Relaxed structures: Zn2GeTe3

In Zn2GeTe3, every Ge atom was replaced by Sn or Pb. Each began in the structure of Zn2GeTe3, and the atoms and the lattice relaxed within its symmetry.

Zn2SnTe3 (P3m1), held on the lattice of Zn2GeTe3, relaxed in rev-vdW-DF2 (VASP):
{"group": "P3m1", "cell": {"a": 4.328, "c": 11.719}, "sites": [["Sn", "1a", 0, 0, 0.0092], ["Te", "1a", 0, 0, 0.2877], ["Te", "1b", "1/3", "2/3", 0.871], ["Te", "1c", "2/3", "1/3", 0.5818], ["Zn", "1b", "1/3", "2/3", 0.6443], ["Zn", "1c", "2/3", "1/3", 0.356]]}
